Relaxed structures: Ge2SiN4

In Ge2SiN4, one Ge atom in 8 was replaced by B, Al or Ga. All runs used one cell of 28 atoms, in which the atoms and the lattice relaxed.

B substituting for Ge in Ge2SiN4 (I-42d), 1 in 8, spin-polarized, relaxed in PBEsol (VASP):
28
Lattice="0.0181 0 -6.5476 0 6.6117 0 6.6565 0 -0.0186" pbc="T T T"
N 1.924 6.577 -6.073
N 4.79 0.145 -5.924
Ge 5.885 1.618 -5.794
Ge 0.927 5.059 -5.758
N 4.77 3.105 -5.617
N 1.918 3.513 -5.57
Si 3.314 0.043 -5.018
N 0.183 1.416 -4.224
N 6.54 5.241 -4.237
Ge 1.675 2.461 -4.097
Ge 5.004 4.18 -4.106
N 3.167 1.416 -3.97
N 3.467 5.241 -3.975
Si 0.037 0.043 -3.176
N 5.237 3.105 -2.596
N 1.432 3.513 -2.624
Ge 4.123 1.618 -2.418
Ge 2.423 5.059 -2.436
N 5.218 0.145 -2.288
N 1.427 6.577 -2.121
Si 0.053 3.224 -1.618
N 2.976 1.791 -0.975
N 3.485 4.657 -0.994
B 1.666 0.864 -0.823
Ge 4.995 5.668 -0.832
N 0.357 1.791 -0.671
N 6.504 4.657 -0.671
Si 3.28 3.224 -0.028

Al substituting for Ge in Ge2SiN4 (I-42d), 1 in 8, spin-polarized, relaxed in PBEsol (VASP):
28
Lattice="-0.0053 0 -6.6111 0 6.7427 0 6.7358 0 0.0054" pbc="T T T"
N 4.789 0.163 -5.936
N 1.936 6.576 -5.93
Ge 5.83 1.694 -5.801
Ge 0.913 5.07 -5.783
N 4.782 3.211 -5.607
N 1.938 3.531 -5.62
Si 3.347 6.734 -4.953
N 0.154 1.429 -4.3
N 6.558 5.312 -4.303
Ge 1.681 2.461 -4.131
Ge 5.049 4.274 -4.128
N 3.208 1.429 -3.961
N 3.539 5.312 -3.953
Si 0.015 6.734 -3.308
N 5.315 3.211 -2.649
N 1.423 3.531 -2.641
Ge 4.267 1.694 -2.455
Ge 2.448 5.07 -2.478
N 5.308 0.163 -2.319
N 1.426 6.576 -2.331
Si 6.729 3.358 -1.635
N 3.226 1.943 -0.979
N 3.53 4.804 -0.988
Al 1.683 0.907 -0.825
Ge 5.051 5.849 -0.822
N 0.141 1.943 -0.671
N 6.572 4.804 -0.657
Si 3.373 3.358 -0.01

Ga substituting for Ge in Ge2SiN4 (I-42d), 1 in 8, spin-polarized, relaxed in PBEsol (VASP):
28
Lattice="-0.0084 0 -6.6148 0 6.7724 0 6.7384 0 0.0086" pbc="T T T"
N 4.782 0.169 -5.936
N 1.936 6.579 -5.902
Ge 5.815 1.708 -5.797
Ge 0.907 5.078 -5.785
N 4.777 3.23 -5.602
N 1.933 3.54 -5.622
Si 3.351 6.758 -4.938
N 0.152 1.43 -4.31
N 6.551 5.333 -4.309
Ge 1.679 2.465 -4.132
Ge 5.049 4.293 -4.128
N 3.207 1.43 -3.954
N 3.546 5.333 -3.946
Si 0.008 6.758 -3.327
N 5.32 3.23 -2.654
N 1.425 3.54 -2.642
Ge 4.282 1.708 -2.459
Ge 2.452 5.078 -2.479
N 1.422 6.579 -2.363
N 5.316 0.169 -2.319
Si 6.729 3.385 -1.637
N 3.256 1.974 -0.98
N 3.53 4.834 -0.981
Ga 1.684 0.909 -0.825
Ge 5.053 5.885 -0.82
N 0.111 1.974 -0.67
N 6.575 4.834 -0.659
Si 3.376 3.385 -0.004
